Trigonal Sc3RuRh2 from first principles

This crystal was built from ScRh (Pm-3m) by replacing 33.3% of the Rh by Ru in an ordered pattern.

How was it computed?
The geometry is from PBEsol (VASP, 450 eV cutoff) under symmetry constraints. Values from the machine-learned potential PET-OMAD-S and LDA (GPAW) follow a separate relaxation.

Computing times, on virtual CPUs of a shared Intel Xeon server
Method | k-points | One run
PBEsol (VASP) | 10×10×7 | not given
LDA (GPAW) | 10×10×7 | 88 s on 4 CPUs
r2SCAN (VASP) | 10×10×7 | not given
PET-OMAD-S | n/a | under 1 s on 1 CPU
One run is the wall time to compute the 6-atom cell from scratch, at fixed geometry with those k-points, plus any analysis of its bands, orbitals and charges, which differs between methods.

The density of states is a broadened average over interpolated bands, and can be 20% or more from the value at the Fermi level itself.

What does the calculation predict?
Formation energy (eV/atom): PBEsol gives −0.859, PET-OMAD-S gives −0.875, LDA gives −0.904
Volume per atom (Å³): PBEsol gives 16.04, PET-OMAD-S gives 16.00, LDA gives 15.57
Bulk modulus (GPa): PET-OMAD-S gives 141
Density of states within 0.4 eV of E_F (states/eV per atom): PBEsol gives 0.38, LDA gives 0.36
Shear modulus (GPa): PET-OMAD-S gives 65
Debye temperature from elasticity (K): PET-OMAD-S gives 384

It has no band gap in PBEsol.

What is known of its stability?
At 0 K, PBEsol in the program Quantum ESPRESSO finds no imaginary vibration at the zone centre. Its PBEsol energy of mixing from ScRh and ScRu in the Pm-3m structure is −33 meV/atom.

Where are the atoms?
The crystal is trigonal (P-3m1). Its primitive cell in POSCAR format:
Sc3RuRh2
1.0
-3.1776 3.1776 0
0 -3.1776 3.1776
3.177 3.177 3.177
Sc Ru Rh
3 1 2
Direct
0 0 0.5
0.3333 0.6667 0.8364
0.6667 0.3333 0.1636
0 0 0
0.3333 0.6667 0.334
0.6667 0.3333 0.666